Relaxed structures: Hf2S

Shear strain was applied to Hf2S between [0001] and [11-20]. The strain is the decrease of the right angle between them, in hundredths of a radian. Only the atoms relaxed in the strained cells.

Hf2S (P63/mmc), relaxed in SOGGA (VASP):
{"group": "P6_3/mmc", "cell": {"a": 3.331, "c": 11.641}, "sites": [["Hf", "4f", "1/3", "2/3", 0.1021], ["S", "2b", 0, 0, 0.25]]}

Hf2S (P63/mmc), +0.75% shear strain between [0001] and [11-20], relaxed in r2SCAN (our DFT code):
{"group": "C2/c", "cell": {"a": 3.382, "b": 5.857, "c": 11.739, "beta": 90.43}, "sites": [["Hf", "8f", 0.0004, 0.3334, 0.8997], ["S", "4e", 0, 0, 0.75]]}

Hf2S (P63/mmc), +0.75% shear strain between [0001] and [11-20], relaxed in PBEsol (our DFT code):
{"group": "C2/c", "cell": {"a": 3.347, "b": 5.797, "c": 11.663, "beta": 90.43}, "sites": [["Hf", "8f", 0.0008, 0.3334, 0.8986], ["S", "4e", 0, 0, 0.75]]}

Hf2S (P63/mmc), +0.75% shear strain between [0001] and [11-20], relaxed in SOGGA (VASP):
{"group": "C2/c", "cell": {"a": 3.331, "b": 5.77, "c": 11.639, "beta": 90.43}, "sites": [["Hf", "8f", 0.001, 0.3334, 0.8979], ["S", "4e", 0, 0, 0.75]]}

Hf2S (P63/mmc), +0.75% shear strain between [0001] and [11-20], relaxed in HSE06 (our DFT code):
{"group": "C2/c", "cell": {"a": 3.38, "b": 5.854, "c": 11.756, "beta": 90.43}, "sites": [["Hf", "8f", 0.0004, 0.3334, 0.8994], ["S", "4e", 0, 0, 0.75]]}

Hf2S (P63/mmc), +1.5% shear strain between [0001] and [11-20], relaxed in r2SCAN (our DFT code):
{"group": "C2/c", "cell": {"a": 3.382, "b": 5.857, "c": 11.739, "beta": 90.86}, "sites": [["Hf", "8f", 0.0008, 0.3334, 0.8997], ["S", "4e", 0, 0.0001, 0.75]]}

Hf2S (P63/mmc), +1.5% shear strain between [0001] and [11-20], relaxed in PBEsol (our DFT code):
{"group": "C2/c", "cell": {"a": 3.347, "b": 5.797, "c": 11.663, "beta": 90.86}, "sites": [["Hf", "8f", 0.0016, 0.3335, 0.8986], ["S", "4e", 0, 0.0002, 0.75]]}

Hf2S (P63/mmc), +1.5% shear strain between [0001] and [11-20], relaxed in SOGGA (VASP):
{"group": "C2/c", "cell": {"a": 3.332, "b": 5.77, "c": 11.639, "beta": 90.86}, "sites": [["Hf", "8f", 0.0019, 0.3335, 0.8979], ["S", "4e", 0, 0.0002, 0.75]]}

Hf2S (P63/mmc), +1.5% shear strain between [0001] and [11-20], relaxed in HSE06 (our DFT code):
{"group": "C2/c", "cell": {"a": 3.38, "b": 5.854, "c": 11.757, "beta": 90.86}, "sites": [["Hf", "8f", 0.0008, 0.3334, 0.8994], ["S", "4e", 0, 0.0001, 0.75]]}

Hf2S (P63/mmc), +2.25% shear strain between [0001] and [11-20], relaxed in r2SCAN (our DFT code):
{"group": "C2/c", "cell": {"a": 3.382, "b": 5.857, "c": 11.74, "beta": 91.29}, "sites": [["Hf", "8f", 0.0013, 0.3335, 0.8997], ["S", "4e", 0, 0.0003, 0.75]]}

Hf2S (P63/mmc), +2.25% shear strain between [0001] and [11-20], relaxed in PBEsol (our DFT code):
{"group": "C2/c", "cell": {"a": 3.347, "b": 5.797, "c": 11.663, "beta": 91.29}, "sites": [["Hf", "8f", 0.0024, 0.3336, 0.8985], ["S", "4e", 0, 0.0004, 0.75]]}

Hf2S (P63/mmc), +2.25% shear strain between [0001] and [11-20], relaxed in SOGGA (VASP):
{"group": "C2/c", "cell": {"a": 3.332, "b": 5.77, "c": 11.64, "beta": 91.29}, "sites": [["Hf", "8f", 0.0029, 0.3337, 0.8979], ["S", "4e", 0, 0.0004, 0.75]]}

Hf2S (P63/mmc), +2.25% shear strain between [0001] and [11-20], relaxed in HSE06 (our DFT code):
{"group": "C2/c", "cell": {"a": 3.38, "b": 5.854, "c": 11.757, "beta": 91.29}, "sites": [["Hf", "8f", 0.0012, 0.3335, 0.8994], ["S", "4e", 0, 0.0003, 0.75]]}
